Relaxed structures: Hf3NbC2Si2

The Nb and Hf atoms of Hf3NbC2Si2 were arranged in different patterns on the sites that they share. All patterns used one cell of 16 atoms with 8 of these sites, and the atoms and the lattice relaxed.

Hf3NbC2Si2 (P3m1), relaxed in r2SCAN (VASP):
{"group": "P3m1", "cell": {"a": 3.238, "c": 13.202}, "sites": [["C", "1c", "2/3", "1/3", 0.5044], ["C", "1c", "2/3", "1/3", 0.9983], ["Hf", "1a", 0, 0, 0.901], ["Hf", "1b", "1/3", "2/3", 0.0941], ["Hf", "1b", "1/3", "2/3", 0.4087], ["Nb", "1a", 0, 0, 0.597], ["Si", "1a", 0, 0, 0.2515], ["Si", "1b", "1/3", "2/3", 0.7449]]}

Hf3NbC2Si2 (P3m1), relaxed in PBEsol (GPAW):
{"group": "P3m1", "cell": {"a": 3.213, "c": 13.225}, "sites": [["C", "1b", "1/3", "2/3", 0.0021], ["C", "1b", "1/3", "2/3", 0.4943], ["Hf", "1a", 0, 0, 0.0991], ["Hf", "1c", "2/3", "1/3", 0.5909], ["Hf", "1c", "2/3", "1/3", 0.906], ["Nb", "1a", 0, 0, 0.4036], ["Si", "1a", 0, 0, 0.7486], ["Si", "1c", "2/3", "1/3", 0.2554]]}

Hf3NbC2Si2 (P3m1), relaxed in revTPSS (VASP):
{"group": "P3m1", "cell": {"a": 3.211, "c": 13.251}, "sites": [["C", "1b", "1/3", "2/3", 0.0018], ["C", "1b", "1/3", "2/3", 0.4955], ["Hf", "1a", 0, 0, 0.0986], ["Hf", "1c", "2/3", "1/3", 0.5914], ["Hf", "1c", "2/3", "1/3", 0.906], ["Nb", "1a", 0, 0, 0.4033], ["Si", "1a", 0, 0, 0.7488], ["Si", "1c", "2/3", "1/3", 0.2546]]}

Hf3NbC2Si2 (P-3m1), P-3m1 order with 17% unlike pairs, relaxed in PBEsol (GPAW):
{"group": "P-3m1", "cell": {"a": 3.21, "c": 26.486}, "sites": [["C", "1a", 0, 0, 0], ["C", "1b", 0, 0, 0.5], ["C", "2c", 0, 0, 0.254], ["Hf", "2d", "1/3", "2/3", 0.4517], ["Hf", "2d", "1/3", "2/3", 0.7943], ["Hf", "2d", "1/3", "2/3", 0.9518], ["Nb", "2d", "1/3", "2/3", 0.2993], ["Si", "2d", "1/3", "2/3", 0.1269], ["Si", "2d", "1/3", "2/3", 0.6264]]}

Hf3NbC2Si2 (P-6m2), relaxed in PBEsol (GPAW):
{"group": "P-6m2", "cell": {"a": 3.224, "c": 26.304}, "sites": [["C", "2h", "1/3", "2/3", 0.1172], ["C", "2h", "1/3", "2/3", 0.3721], ["Hf", "2g", 0, 0, 0.4205], ["Hf", "2i", "2/3", "1/3", 0.1652], ["Hf", "2i", "2/3", "1/3", 0.3237], ["Nb", "2g", 0, 0, 0.0716], ["Si", "1e", "2/3", "1/3", 0], ["Si", "1f", "2/3", "1/3", 0.5], ["Si", "2g", 0, 0, 0.2445]]}

Hf3NbC2Si2 (P-3m1), P-3m1 order with 0% unlike pairs, relaxed in r2SCAN (VASP):
{"group": "P-3m1", "cell": {"a": 3.248, "c": 26.311}, "sites": [["C", "1a", 0, 0, 0], ["C", "1b", 0, 0, 0.5], ["C", "2c", 0, 0, 0.2451], ["Hf", "2d", "1/3", "2/3", 0.1962], ["Hf", "2d", "1/3", "2/3", 0.5482], ["Hf", "2d", "1/3", "2/3", 0.7072], ["Nb", "2d", "1/3", "2/3", 0.0448], ["Si", "2d", "1/3", "2/3", 0.3724], ["Si", "2d", "1/3", "2/3", 0.8819]]}

Hf3NbC2Si2 (P-3m1), P-3m1 order with 0% unlike pairs, relaxed in PBEsol (GPAW):
{"group": "P-3m1", "cell": {"a": 3.222, "c": 26.368}, "sites": [["C", "1a", 0, 0, 0], ["C", "1b", 0, 0, 0.5], ["C", "2c", 0, 0, 0.2447], ["Hf", "2d", "1/3", "2/3", 0.1959], ["Hf", "2d", "1/3", "2/3", 0.5482], ["Hf", "2d", "1/3", "2/3", 0.7074], ["Nb", "2d", "1/3", "2/3", 0.0443], ["Si", "2d", "1/3", "2/3", 0.3721], ["Si", "2d", "1/3", "2/3", 0.8822]]}
